Relaxed structures: Sc4S

Films of Sc4S with (10-11) faces were cut to different thicknesses. Each has the bulk's composition, and bare surfaces. The in-plane lattice was held at the bulk's, and all atoms relaxed.

Sc4S (R-3m), relaxed in r2SCAN+rVV10:
{"group": "R-3m", "cell": {"a": 3.424, "c": 33.437}, "sites": [["S", "3a", 0, 0, 0], ["Sc", "6c", 0, 0, 0.2063], ["Sc", "6c", 0, 0, 0.3813]]}

The (10-11) surface of Sc4S (R-3m), 5.8 Å film, relaxed in r2SCAN (doubtful: the cells may differ in a second way, such as a distortion that only some of them made, so their differences needn't come from the stated change):
10
Lattice="3.4343 0 0 -1.7172 11.2148 0 0 0 18.1454" pbc="T T F"
Sc 1.717 5.359 6.973
Sc 0 2.539 7.241
S 1.717 0.67 7.309
Sc 1.717 10.309 8.335
Sc 0 7.456 8.72
Sc 0 4.547 9.425
Sc 1.717 1.693 9.811
S 0 0.118 10.836
Sc 0 9.464 10.905
Sc 1.717 6.643 11.172

The (10-11) surface of Sc4S (R-3m), 5.8 Å film, relaxed in PBEsol (doubtful: the cells may differ in a second way, such as a distortion that only some of them made, so their differences needn't come from the stated change):
10
Lattice="3.3837 0 0 -1.6918 11.0617 0 0 0 18.1454" pbc="T T F"
Sc 1.692 5.266 7.016
Sc 0 2.506 7.25
S 1.692 0.654 7.301
Sc 1.692 10.195 8.363
Sc 0 7.353 8.7
Sc 0 4.486 9.445
Sc 1.692 1.644 9.782
S 0 0.123 10.845
Sc 0 9.333 10.896
Sc 1.692 6.573 11.13

The (10-11) surface of Sc4S (R-3m), 5.8 Å film, relaxed in r2SCAN+rVV10 (doubtful: the cells may differ in a second way, such as a distortion that only some of them made, so their differences needn't come from the stated change):
10
Lattice="3.4238 0 0 -1.7119 11.1894 0 0 0 18.1454" pbc="T T F"
Sc 1.712 5.355 6.97
Sc 0 2.539 7.239
S 1.712 0.67 7.316
Sc 1.712 10.28 8.333
Sc 0 7.44 8.717
Sc 0 4.535 9.429
Sc 1.712 1.696 9.812
S 0 0.116 10.829
Sc 0 9.437 10.906
Sc 1.712 6.62 11.175

The (10-11) surface of Sc4S (R-3m), 8.8 Å film, relaxed in r2SCAN (doubtful: the cells may differ in a second way, such as a distortion that only some of them made, so their differences needn't come from the stated change):
15
Lattice="3.4343 0 0 -1.7172 11.2148 0 0 0 21.0647" pbc="T T F"
Sc 1.717 5.914 7.094
Sc 0 3.109 7.239
S 1.717 1.224 7.338
Sc 1.717 10.766 8.221
Sc 0 7.989 8.741
Sc 0 5.043 9.661
Sc 1.717 2.288 9.898
S 0 0.525 10.532
Sc 0 9.977 11.167
Sc 1.717 7.222 11.403
Sc 1.717 4.276 12.324
Sc 0 1.499 12.844
S 0 11.041 13.727
Sc 1.717 9.157 13.826
Sc 0 6.351 13.971

The (10-11) surface of Sc4S (R-3m), 8.8 Å film, relaxed in PBEsol (doubtful: the cells may differ in a second way, such as a distortion that only some of them made, so their differences needn't come from the stated change):
15
Lattice="3.3837 0 0 -1.6918 11.0617 0 0 0 21.0647" pbc="T T F"
Sc 1.692 5.844 7.148
Sc 0 3.074 7.264
S 1.692 1.2 7.36
Sc 1.692 10.622 8.251
Sc 0 7.873 8.797
Sc 0 4.975 9.668
Sc 1.692 2.239 9.87
S 0 0.518 10.532
Sc 0 9.859 11.194
Sc 1.692 7.123 11.397
Sc 1.692 4.224 12.267
Sc 0 1.476 12.814
S 0 10.898 13.705
Sc 1.692 9.024 13.801
Sc 0 6.254 13.917

The (10-11) surface of Sc4S (R-3m), 8.8 Å film, relaxed in r2SCAN+rVV10 (doubtful: the cells may differ in a second way, such as a distortion that only some of them made, so their differences needn't come from the stated change):
15
Lattice="3.4238 0 0 -1.7119 11.1894 0 0 0 21.0647" pbc="T T F"
Sc 1.712 5.906 7.093
Sc 0 3.101 7.24
S 1.712 1.218 7.344
Sc 1.712 10.736 8.226
Sc 0 7.97 8.752
Sc 0 5.033 9.658
Sc 1.712 2.284 9.895
S 0 0.524 10.532
Sc 0 9.954 11.169
Sc 1.712 7.204 11.407
Sc 1.712 4.268 12.313
Sc 0 1.502 12.839
S 0 11.019 13.721
Sc 1.712 9.136 13.825
Sc 0 6.331 13.972

The (10-11) surface of Sc4S (R-3m), 11.7 Å film, relaxed in r2SCAN:
20
Lattice="3.4343 0 0 -1.7172 11.2148 0 0 0 23.9841" pbc="T T F"
Sc 0 2.328 6.766
S 1.717 0.51 7.205
Sc 1.717 6.838 7.242
Sc 1.717 10.195 8.445
Sc 0 4.643 8.745
Sc 1.717 2.101 9.419
Sc 0 7.594 9.751
S 0 0.552 10.463
Sc 1.717 4.877 11.359
Sc 0 10.271 11.558
Sc 0 2.257 12.426
Sc 1.717 7.651 12.625
S 1.717 0.761 13.521
Sc 0 4.933 14.233
Sc 1.717 10.427 14.565
Sc 0 7.885 15.239
Sc 1.717 2.332 15.539
Sc 1.717 5.69 16.742
S 0 0.803 16.779
Sc 0 10.2 17.218

The (10-11) surface of Sc4S (R-3m), 11.7 Å film, relaxed in PBEsol:
20
Lattice="3.3837 0 0 -1.6918 11.0617 0 0 0 23.9841" pbc="T T F"
Sc 0 2.244 6.794
S 1.692 0.45 7.255
Sc 1.692 6.777 7.345
Sc 1.692 10.044 8.495
Sc 0 4.568 8.764
Sc 1.692 2.037 9.42
Sc 0 7.447 9.849
S 0 0.527 10.481
Sc 1.692 4.815 11.326
Sc 0 10.139 11.598
Sc 0 2.218 12.386
Sc 1.692 7.542 12.658
S 1.692 0.768 13.503
Sc 0 4.91 14.136
Sc 1.692 10.32 14.564
Sc 0 7.789 15.22
Sc 1.692 2.312 15.489
Sc 1.692 5.58 16.639
S 0 0.845 16.729
Sc 0 10.112 17.19

The (10-11) surface of Sc4S (R-3m), 11.7 Å film, relaxed in r2SCAN+rVV10:
20
Lattice="3.4238 0 0 -1.7119 11.1894 0 0 0 23.9841" pbc="T T F"
Sc 0 2.335 6.774
S 1.712 0.515 7.216
Sc 1.712 6.824 7.246
Sc 1.712 10.175 8.45
Sc 0 4.636 8.758
Sc 1.712 2.099 9.427
Sc 0 7.578 9.757
S 0 0.552 10.467
Sc 1.712 4.866 11.366
Sc 0 10.246 11.56
Sc 0 2.253 12.424
Sc 1.712 7.634 12.618
S 1.712 0.758 13.518
Sc 0 4.922 14.227
Sc 1.712 10.4 14.557
Sc 0 7.864 15.227
Sc 1.712 2.324 15.534
Sc 1.712 5.676 16.738
S 0 0.795 16.768
Sc 0 10.164 17.21
